Relaxed structures: InGaAs2

In InGaAs2, one Ga atom in 8 (site 1 of 2) was replaced by Zn or Hg. All runs used one cell of 32 atoms, in which the atoms and the lattice relaxed.

Zn substituting for Ga (site 1 of 2) in InGaAs2 (Amm2), 1 in 8, relaxed in PBE:
32
Lattice="-8.3806 0 0 -4.1903 -8.4375 5.987 4.1903 8.4339 5.9819" pbc="T T T"
As -4.182 0.019 3.033
As -0.008 0.019 3.033
As -8.379 -4.315 3.088
As -4.192 -4.315 3.088
As -4.173 4.322 3.109
As -0.017 4.322 3.109
Ga -10.476 -4.241 4.492
Ga -6.285 -4.246 4.506
Zn -2.095 4.218 4.489
Ga 2.095 4.24 4.451
In -6.285 0.007 4.64
In -2.095 0.029 4.662
As -10.476 -6.284 5.879
As -6.285 -6.287 5.904
As -2.095 6.244 5.884
As 2.095 6.264 5.894
As -2.095 -2.26 6.041
As -6.285 -2.267 6.065
As -6.285 2.277 6.061
As -2.095 2.285 6.062
In -8.396 -6.232 7.511
In -4.175 -6.232 7.511
Ga -8.396 -2.216 7.477
Ga -4.175 -2.216 7.477
Ga -4.171 2.166 7.466
Ga -0.019 2.166 7.466
In -4.17 6.281 7.5
In -0.02 6.281 7.5
As -8.371 -0.018 8.708
As -4.2 -0.018 8.708
In -2.095 -0.014 10.331
In -6.285 -0.037 10.356

Hg substituting for Ga (site 1 of 2) in InGaAs2 (Amm2), 1 in 8, relaxed in PBE:
32
Lattice="-8.4381 0 0 -4.219 -8.4746 6.0391 4.219 8.4533 6.0089" pbc="T T T"
In -8.448 -2.152 1.565
In -4.209 -2.152 1.565
As -8.438 -4.331 3.123
As -4.219 -4.331 3.123
As -4.211 0.041 3.069
As -0.008 0.041 3.069
Ga -10.548 -4.262 4.52
Ga -6.329 -4.267 4.543
Hg -2.11 4.198 4.5
Ga 2.11 4.247 4.508
In -6.329 0.001 4.663
In -2.11 0.029 4.672
As -10.548 -6.319 5.894
As -6.329 -6.315 5.947
As 2.11 6.284 5.936
As -2.11 -2.262 6.044
As -2.11 6.36 6.021
As -6.329 -2.279 6.101
As -6.329 2.268 6.111
As -2.11 2.191 6.212
In -8.467 -6.292 7.527
In -4.19 -6.292 7.527
Ga -8.47 -2.207 7.485
Ga -4.187 -2.207 7.485
Ga -4.226 2.144 7.555
Ga 0.007 2.144 7.555
As -8.426 -0.049 8.787
As -4.231 -0.049 8.787
As -8.524 -4.137 9.066
As -4.134 -4.137 9.066
In -6.329 -0.064 10.409
In -2.11 -0.035 10.396
